Relaxed structures: Sc2InN3

Films of Sc2InN3 with (001) faces were cut to different thicknesses. Each has the bulk's composition, and bare surfaces. Indices refer to the conventional cell of the ordered crystal (Immm). On the cubic axes of the simpler crystal in which Sc and In aren't told apart, (001) is of the type {110}. The in-plane lattice was held at the bulk's, and all atoms relaxed.

The (001) surface of Sc2InN3 (Immm), 4.8 Å film, relaxed in PBE (Quantum ESPRESSO):
6
Lattice="4.5844 0 0 0 3.2507 0 0 0 16.4099" pbc="T T F"
N 2.292 0 6.564
Sc 0 0 6.716
N 0 1.625 8.205
In 2.292 1.625 8.205
Sc 0 0 9.694
N 2.292 0 9.846

The (001) surface of Sc2InN3 (Immm), 9.7 Å film, relaxed in PBE (Quantum ESPRESSO):
12
Lattice="4.5844 0 0 0 3.2507 0 0 0 21.2532" pbc="T T F"
N 2.292 0 6.553
Sc 0 0 6.766
In 2.292 1.625 8.044
N 0 1.625 8.124
Sc 0 0 9.913
N 2.292 0 9.964
N 0 1.625 11.289
Sc 2.292 1.625 11.34
N 2.292 0 13.13
In 0 0 13.209
Sc 2.292 1.625 14.487
N 0 1.625 14.7

The (001) surface of Sc2InN3 (Immm), 14.5 Å film, relaxed in PBE (Quantum ESPRESSO):
18
Lattice="4.5844 0 0 0 3.2507 0 0 0 26.0966" pbc="T T F"
N 2.292 0 6.557
Sc 0 0 6.762
N 0 1.625 8.137
In 2.292 1.625 8.064
Sc 0 0 9.881
N 2.292 0 9.94
N 0 1.625 11.321
Sc 2.292 1.625 11.403
In 0 0 13.048
N 2.292 0 13.048
Sc 2.292 1.625 14.694
N 0 1.625 14.775
Sc 0 0 16.216
N 2.292 0 16.157
N 0 1.625 17.959
In 2.292 1.625 18.032
Sc 0 0 19.335
N 2.292 0 19.54

The (001) surface of Sc2InN3 (Immm), 19.4 Å film, relaxed in PBE (Quantum ESPRESSO):
24
Lattice="4.5844 0 0 0 3.2507 0 0 0 30.9399" pbc="T T F"
N 2.292 0 6.558
Sc 0 0 6.763
N 0 1.625 8.135
In 2.292 1.625 8.062
Sc 0 0 9.887
N 2.292 0 9.947
N 0 1.625 11.313
Sc 2.292 1.625 11.393
In 0 0 13.067
N 2.292 0 13.066
N 0 1.625 14.745
Sc 2.292 1.625 14.652
N 2.292 0 16.195
Sc 0 0 16.287
N 0 1.625 17.874
In 2.292 1.625 17.873
Sc 0 0 19.547
N 2.292 0 19.627
N 0 1.625 20.993
Sc 2.292 1.625 21.053
N 2.292 0 22.805
In 0 0 22.878
Sc 2.292 1.625 24.177
N 0 1.625 24.382
